Relaxed structures: HgZnS2

In HgZnS2, one S atom in 18 (site 2 of 6) was replaced by P, Cl or Se. All runs used one cell of 36 atoms, in which the atoms and the lattice relaxed.

P substituting for S (site 2 of 6) in HgZnS2 (P3m1), 1 in 18, relaxed in PBE (VASP):
{"group": "P31m", "cell": {"a": 6.964, "c": 20.057}, "sites": [["Hg", "1a", 0, 0, 0.6725], ["Hg", "2b", "1/3", "2/3", 0.6759], ["Hg", "3c", 0, 0.6669, 0.0078], ["Hg", "3c", 0, 0.6837, 0.4925], ["P", "1a", 0, 0, 0.439], ["S", "1a", 0, 0, 0.8015], ["S", "2b", "1/3", "2/3", 0.4429], ["S", "2b", "1/3", "2/3", 0.8031], ["S", "3c", 0, "1/3", 0.9544], ["S", "3c", 0, 0.3355, 0.288], ["S", "3c", 0, 0.6632, 0.6208], ["S", "3c", 0, 0.6674, 0.1353], ["Zn", "1a", 0, 0, 0.3224], ["Zn", "2b", "1/3", "2/3", 0.3249], ["Zn", "3c", 0, 0.332, 0.8376], ["Zn", "3c", 0, 0.3345, 0.1707]]}

Cl substituting for S (site 2 of 6) in HgZnS2 (P3m1), 1 in 18, relaxed in PBE (VASP):
{"group": "P31m", "cell": {"a": 6.964, "c": 20.347}, "sites": [["Cl", "1a", 0, 0, 0.5674], ["Hg", "1a", 0, 0, 0.3212], ["Hg", "2b", "1/3", "2/3", 0.3211], ["Hg", "3c", 0, 0.3336, 0.9925], ["Hg", "3c", 0, 0.3771, 0.4989], ["S", "1a", 0, 0, 0.1953], ["S", "2b", "1/3", "2/3", 0.1951], ["S", "2b", "1/3", "2/3", 0.5645], ["S", "3c", 0, 0.333, 0.3776], ["S", "3c", 0, 0.3334, 0.8658], ["S", "3c", 0, 0.6668, 0.7149], ["S", "3c", 0, 0.6669, 0.0449], ["Zn", "1a", 0, 0, 0.6836], ["Zn", "2b", "1/3", "2/3", 0.6808], ["Zn", "3c", 0, 0.6664, 0.1603], ["Zn", "3c", 0, 0.6665, 0.8316]]}

Se substituting for S (site 2 of 6) in HgZnS2 (P3m1), 1 in 18, relaxed in PBE (VASP):
{"group": "P31m", "cell": {"a": 6.991, "c": 20.084}, "sites": [["Hg", "1a", 0, 0, 0.6727], ["Hg", "2b", "1/3", "2/3", 0.677], ["Hg", "3c", 0, 0.6556, 0.496], ["Hg", "3c", 0, 0.6666, 0.0071], ["S", "1a", 0, 0, 0.8017], ["S", "2b", "1/3", "2/3", 0.4399], ["S", "2b", "1/3", "2/3", 0.8039], ["S", "3c", 0, 0.3331, 0.9544], ["S", "3c", 0, 0.3346, 0.2868], ["S", "3c", 0, 0.6633, 0.6225], ["S", "3c", 0, 0.6671, 0.1345], ["Se", "1a", 0, 0, 0.4416], ["Zn", "1a", 0, 0, 0.3194], ["Zn", "2b", "1/3", "2/3", 0.3233], ["Zn", "3c", 0, 0.3317, 0.8378], ["Zn", "3c", 0, 0.3343, 0.1697]]}
